Trigonal LaYCu2Ga2 from first principles

LaYCu2Ga2 was modelled from LaYCu2Si2 (P-3m1) by replacing Si by Ga.

How was it computed?
We optimised the atoms and lattice with plane-wave r2SCAN in our DFT code, keeping the symmetry. For comparison we relaxed it with the hybrid HSE06 (our DFT code).

Computing times, on virtual CPUs of a shared Intel Xeon server
Method | k-points | One run
r2SCAN (our DFT code) | 11×11×5 | 92 s on 1 CPU
r2SCAN+D3(BJ)+SOC (our DFT code) | 11×11×5 | 1.9 min on 2 CPUs
HSE06 (our DFT code) | 9×9×4 | 71 s on 6 CPUs
One run is the wall time to compute the 6-atom cell from scratch, at fixed geometry with those k-points, plus any analysis of its bands, orbitals and charges, which differs between methods.

The plasma energy is the unscreened one, from the bands' slopes on the Fermi surface, which was sampled on a fine grid of its own, and not on the k-mesh. It is not the plasmon's energy, which is shifted by transitions between bands. Among metals that have been measured, Drude fits to optical data mostly come within 10% of such values for simple and noble metals. They are up to about 40% lower for transition metals and their compounds, and lower still for strongly correlated ones. The mean over directions is a root mean square. The product ρλ of resistivity and mean free path follows from the Fermi surface alone, which was sampled on a fine grid of its own, and not on the k-mesh. It assumes one mean free path λ for all electrons, and gives neither ρ nor λ by itself. The smaller it is, the less resistivity a thin film's or wire's surfaces add. As a guide to real films it is rough: among metals that have been measured, fits to resistivity against thickness match it for some, and are larger for most, at times tenfold. The mean over directions is a harmonic one. HSE06 tends to make a metal's bands too wide and its moments too large, so a GGA is often nearer to measurement.

Where are the atoms?
{"space_group": "P-3m1 (No. 164)", "abc_angstrom": [4.384, 4.384, 7.455], "angles": [90, 90, 120], "sites": [["Ga", "2d", 0.6667, 0.3333, 0.2811], ["Cu", "2d", 0.3333, 0.6667, 0.2907], ["Y", "1b", 0, 0, 0.5], ["La", "1a", 0, 0, 0]]}

What does the calculation predict?
Formation energy (eV/atom): r2SCAN gives −0.537, HSE06 gives −0.538
Volume per atom (Å³): r2SCAN gives 20.68, HSE06 gives 21.06
Drude plasma energy (mean over directions), in eV: r2SCAN gives 3.49
Resistivity times mean free path, ρλ (mean over directions), in 10⁻¹⁶ Ω m²: r2SCAN gives 18.5

It has no band gap in r2SCAN. It has none in HSE06 either. VdW-DF2 in the program VASP disagrees on the volume per atom, giving 22.64 Å³.

What is known of its stability?
At 0 K, PBEsol in our DFT code finds an imaginary vibration in a supercell of 192 atoms, which may only come from too few k-points.